Relaxed structures: VTaC2

One point defect at a time was put into VTaC2: V vacancy; Ta vacancy. The perfect cell has 28 atoms. Its lattice was held, and the atoms relaxed.

VTaC2 (R-3m), relaxed in r2SCAN:
{"group": "R-3m", "cell": {"a": 3.067, "c": 14.839}, "sites": [["C", "6c", 0, 0, 0.2538], ["Ta", "3b", 0, 0, 0.5], ["V", "3a", 0, 0, 0]]}

A neutral V vacancy in VTaC2 (R-3m), 28-atom cell, relaxed in r2SCAN:
{"group": "R-3", "cell": {"a": 8.116, "c": 14.839}, "sites": [["C", "6c", 0, 0, 0.2531], ["C", "18f", 0.0478, 0.2385, 0.4131], ["C", "18f", 0.0519, 0.2476, 0.9203], ["Ta", "3b", 0, 0, 0.5], ["Ta", "18f", 0.0516, 0.2335, 0.161], ["V", "18f", 0.051, 0.245, 0.6683]]}

A neutral Ta vacancy in VTaC2 (R-3m), 28-atom cell, relaxed in r2SCAN:
{"group": "R-3", "cell": {"a": 8.116, "c": 14.839}, "sites": [["C", "6c", 0, 0, 0.255], ["C", "18f", 0.0447, 0.2368, 0.9209], ["C", "18f", 0.0479, 0.2396, 0.4122], ["Ta", "18f", 0.054, 0.2461, 0.1692], ["V", "3a", 0, 0, 0], ["V", "18f", 0.0582, 0.2296, 0.6609]]}
